Relaxed structures: La8AgGa2

Films of La8AgGa2 were cut with (010) or (100) faces. Each has the bulk's composition, and bare surfaces. Indices refer to the conventional cell of the ordered crystal (C2/m). The in-plane lattice was held at the bulk's, and all atoms relaxed.

La8AgGa2 (C2/m), relaxed in PBEsol:
{"group": "C2/m", "cell": {"a": 18.783, "b": 5.135, "c": 6.944, "beta": 104.99}, "sites": [["Ag", "2a", 0, 0, 0], ["Ga", "4i", 0.1809, 0.5, 0.7203], ["La", "4i", 0.0168, 0.5, 0.7694], ["La", "4i", 0.0929, 0, 0.4647], ["La", "4i", 0.1631, 0, 0.9672], ["La", "4i", 0.2063, 0.5, 0.294]]}

The (010) surface of La8AgGa2 (C2/m), 7.7 Å film, relaxed in r2SCAN:
33
Lattice="18.9794 -0.0144 0 -0.7986 6.9168 0 0 0 18.1161" pbc="T T F"
La 0.282 1.76 6.389
La 5.994 2.259 6.364
Ag 9.09 3.451 6.377
La 12.187 4.643 6.364
La 17.898 5.142 6.389
La 15.105 0.597 6.601
Ga 3.024 3.171 6.605
Ga 15.157 3.731 6.605
La 3.075 6.306 6.601
La 11.321 0.925 6.864
La 6.86 5.978 6.864
Ag 0 0 9.058
Ga 5.856 0.584 9.058
La 2.834 1.342 9.058
La 8.777 1.86 9.058
La 13.106 2.626 9.058
La 17.045 2.593 9.058
La 1.136 4.309 9.058
La 5.075 4.277 9.058
La 9.403 5.042 9.058
La 15.347 5.561 9.058
Ga 12.325 6.318 9.058
La 11.321 0.925 11.252
La 6.86 5.978 11.252
La 15.105 0.597 11.515
Ga 3.024 3.171 11.511
Ga 15.157 3.731 11.511
La 3.075 6.306 11.515
La 0.282 1.76 11.727
Ag 9.09 3.451 11.739
La 17.898 5.142 11.727
La 5.994 2.259 11.752
La 12.187 4.643 11.752

The (010) surface of La8AgGa2 (C2/m), 7.7 Å film, relaxed in PBEsol:
33
Lattice="18.1839 -0.0146 0 -0.7652 6.9498 0 0 0 18.1161" pbc="T T F"
Ag 8.709 3.468 6.449
La 0.168 1.819 6.461
La 5.735 2.318 6.463
La 11.684 4.617 6.463
La 17.251 5.115 6.461
Ga 2.834 3.38 6.587
Ga 14.585 3.555 6.586
La 14.588 0.446 6.715
La 2.831 6.489 6.715
La 10.923 0.97 6.921
La 6.495 5.966 6.921
Ag 0 0 9.058
Ga 5.572 0.605 9.058
La 2.69 1.548 9.059
La 8.435 1.824 9.058
La 12.598 2.521 9.058
La 16.349 2.574 9.058
La 1.069 4.361 9.058
La 4.821 4.414 9.058
La 8.983 5.112 9.058
La 14.728 5.387 9.058
Ga 11.847 6.33 9.058
La 10.923 0.969 11.196
La 6.495 5.965 11.195
La 14.588 0.446 11.401
La 2.831 6.489 11.401
Ga 2.834 3.38 11.53
Ga 14.585 3.555 11.53
La 0.168 1.82 11.655
La 5.735 2.318 11.653
Ag 8.709 3.468 11.668
La 11.684 4.617 11.653
La 17.251 5.116 11.655

The (100) surface of La8AgGa2 (C2/m), 18.1 Å film, relaxed in r2SCAN:
22
Lattice="5.2579 0 0 0 6.9626 0 0 0 29.497" pbc="T T F"
La 2.629 0.724 6.705
La 0 3.089 6.719
Ga 0 6.188 7.128
La 2.629 4.999 8.535
Ag 2.629 2.051 9.434
La 0 0.532 9.993
La 0 3.686 10.535
La 2.629 6.629 11.812
La 2.629 3.381 13.018
Ga 0 5.21 13.424
La 0 1.416 14.086
La 2.629 6.079 15.41
Ga 2.629 2.285 16.073
La 0 4.114 16.479
La 0 0.866 17.685
La 2.629 3.809 18.962
La 2.629 0.001 19.504
Ag 0 5.444 20.063
La 0 2.496 20.962
Ga 2.629 1.307 22.369
La 2.629 4.406 22.778
La 0 6.771 22.792

The (100) surface of La8AgGa2 (C2/m), 18.1 Å film, relaxed in PBEsol:
22
Lattice="5.1161 0.0001 0 0.0001 6.9918 0 0 0 29.497" pbc="T T F"
La 2.558 1.026 7.012
La 0 3.341 7.053
Ga 0 6.427 7.322
La 2.558 5.274 8.73
Ag 2.558 2.332 9.701
La 0 0.726 10.157
La 0 4.03 10.615
La 2.558 6.708 11.887
La 2.558 3.42 13.062
Ga 0 5.297 13.489
La 0 1.443 14.076
La 2.558 6.084 15.421
Ga 2.558 2.23 16.008
La 0 4.106 16.435
La 0 0.819 17.61
La 2.558 3.497 18.882
La 2.558 6.8 19.34
Ag 0 5.195 19.796
La 0 2.253 20.767
Ga 2.558 1.1 22.175
La 2.558 4.186 22.444
La 0 6.5 22.485
